Pb2Ge2Se3Te (Pm)

Pb2Ge2Se3Te was derived from Sn2Ge2Se3Te (Pm; itself made from GeSe by substitution) by replacing Sn by Pb.

VASP relaxed the cell in rev-vdW-DF2, with PBE PAW potentials (Ge_d, Se, Te, Pb_d), a 500 eV cutoff, Gaussian smearing of 0.1 eV. That geometry also served for the hybrid HSE06@PBE (GPAW) and GLLB-SC (GPAW).

Computing times, on virtual CPUs of a shared server
Method | k-points | One run
rev-vdW-DF2 (VASP) | 8×9×3 | not given
GLLB-SC (GPAW) | 8×9×3 | 5 min on 2 CPUs
HSE06@PBE (GPAW) | 5×5×2 | 3.7 min on 4 CPUs
One run is the wall time to compute the 8-atom cell from scratch, at fixed geometry with those k-points, plus any analysis of its bands, orbitals and charges, which differs between methods.

An atom moved by 1.1 Å as the cell relaxed, so its bonds may not be those that it was built with. The HSE06@PBE k-mesh misses a band edge, which was reached by a step of 0.49 eV along the rev-vdW-DF2 bands. Spin-orbit coupling is left out of the properties listed below, though the crystal holds Pb and Te. In GLLB-SC, the valence edge lies off the points of symmetry and was only roughly located, which at times puts the hole mass 10% or more off.

The crystal is monoclinic (Pm). Its primitive cell in extended XYZ format, in Å:
8
Lattice="0 4.4561 -0.0963 4.2069 0 0 0 0.1577 -12.223" pbc="T T T"
Ge 0 3.269 -10.561
Ge 2.103 0.837 -7.811
Se 2.103 1.561 -10.651
Se 0 3.488 -1.529
Se 0 3.57 -7.945
Pb 2.103 1.174 -1.367
Pb 0 3.39 -4.45
Te 2.103 1.167 -4.962

Band gap (eV): rev-vdW-DF2 gives 0.28, HSE06@PBE gives 0.56, GLLB-SC gives 0.72
Formation energy (eV/atom): rev-vdW-DF2 gives −0.307
Volume per atom (Å³): rev-vdW-DF2 gives 28.63
Harmonic-mean electron mass (m_e): GLLB-SC gives 0.314
Harmonic-mean hole mass (m_e): GLLB-SC gives 0.26